Relaxed structures: Sr2CuO3

Films of Sr2CuO3 with (001) faces were cut to different thicknesses. Each has the bulk's composition, and bare surfaces. The in-plane lattice was held at the bulk's, and all atoms relaxed.

Sr2CuO3 (Immm), relaxed in PBE+D3 (CP2K):
{"group": "Immm", "cell": {"a": 3.533, "b": 3.965, "c": 12.69}, "sites": [["Cu", "2d", 0, 0.5, 0], ["O", "2a", 0, 0, 0], ["O", "4j", 0, 0.5, 0.1551], ["Sr", "4j", 0, 0.5, 0.353]]}

The (001) surface of Sr2CuO3 (Immm), 6.4 Å film, relaxed in PBE (VASP):
6
Lattice="3.5514 0 0 0 3.9758 0 0 0 16.9343" pbc="T T F"
O 1.776 0 6.506
Sr 0 1.988 6.605
Cu 1.776 0 8.467
O 1.776 1.988 8.467
Sr 0 1.988 10.329
O 1.776 0 10.428

The (001) surface of Sr2CuO3 (Immm), 6.4 Å film, relaxed in PBE+D3 (CP2K):
6
Lattice="3.5331 0 0 0 3.9661 0 0 0 16.9343" pbc="T T F"
O 1.767 0 6.498
Sr 0 1.983 6.588
Cu 1.767 0 8.467
O 1.767 1.983 8.467
Sr 0 1.983 10.346
O 1.767 0 10.437

The (001) surface of Sr2CuO3 (Immm), 12.7 Å film, relaxed in PBE (VASP):
12
Lattice="3.5514 0 0 0 3.9758 0 0 0 23.2892" pbc="T T F"
O 1.776 0 6.506
Sr 0 1.988 6.605
O 1.776 1.988 8.443
Cu 1.776 0 8.461
Sr 0 1.988 10.334
O 1.776 0 10.438
O 0 1.988 12.852
Sr 1.776 0 12.956
O 0 0 14.846
Cu 0 1.988 14.828
Sr 1.776 0 16.684
O 0 1.988 16.783

The (001) surface of Sr2CuO3 (Immm), 12.7 Å film, relaxed in PBE+D3 (CP2K):
12
Lattice="3.5331 0 0 0 3.9661 0 0 0 23.2892" pbc="T T F"
O 1.767 0 6.504
Sr 0 1.983 6.596
O 1.767 1.983 8.449
Cu 1.767 0 8.467
Sr 0 1.983 10.34
O 1.767 0 10.444
O 0 1.983 12.845
Sr 1.767 0 12.95
O 0 0 14.84
Cu 0 1.983 14.823
Sr 1.767 0 16.693
O 0 1.983 16.785

The (001) surface of Sr2CuO3 (Immm), 19.1 Å film, relaxed in PBE (VASP):
18
Lattice="3.5514 0 0 0 3.9758 0 0 0 29.6441" pbc="T T F"
O 1.776 0 6.501
Sr 0 1.988 6.6
O 1.776 1.988 8.437
Cu 1.776 0 8.455
Sr 0 1.988 10.331
O 1.776 0 10.429
O 0 1.988 12.848
Sr 1.776 0 12.956
O 0 0 14.822
Cu 0 1.988 14.822
Sr 1.776 0 16.688
O 0 1.988 16.796
O 1.776 0 19.215
Sr 0 1.988 19.313
Cu 1.776 0 21.189
O 1.776 1.988 21.207
Sr 0 1.988 23.044
O 1.776 0 23.144

The (001) surface of Sr2CuO3 (Immm), 19.1 Å film, relaxed in PBE+D3 (CP2K):
18
Lattice="3.5331 0 0 0 3.9661 0 0 0 29.6441" pbc="T T F"
O 1.767 0 6.503
Sr 0 1.983 6.596
O 1.767 1.983 8.448
Cu 1.767 0 8.465
Sr 0 1.983 10.343
O 1.767 0 10.439
O 0 1.983 12.848
Sr 1.767 0 12.957
O 0 0 14.822
Cu 0 1.983 14.822
Sr 1.767 0 16.687
O 0 1.983 16.796
O 1.767 0 19.205
Sr 0 1.983 19.302
Cu 1.767 0 21.179
O 1.767 1.983 21.196
Sr 0 1.983 23.048
O 1.767 0 23.141
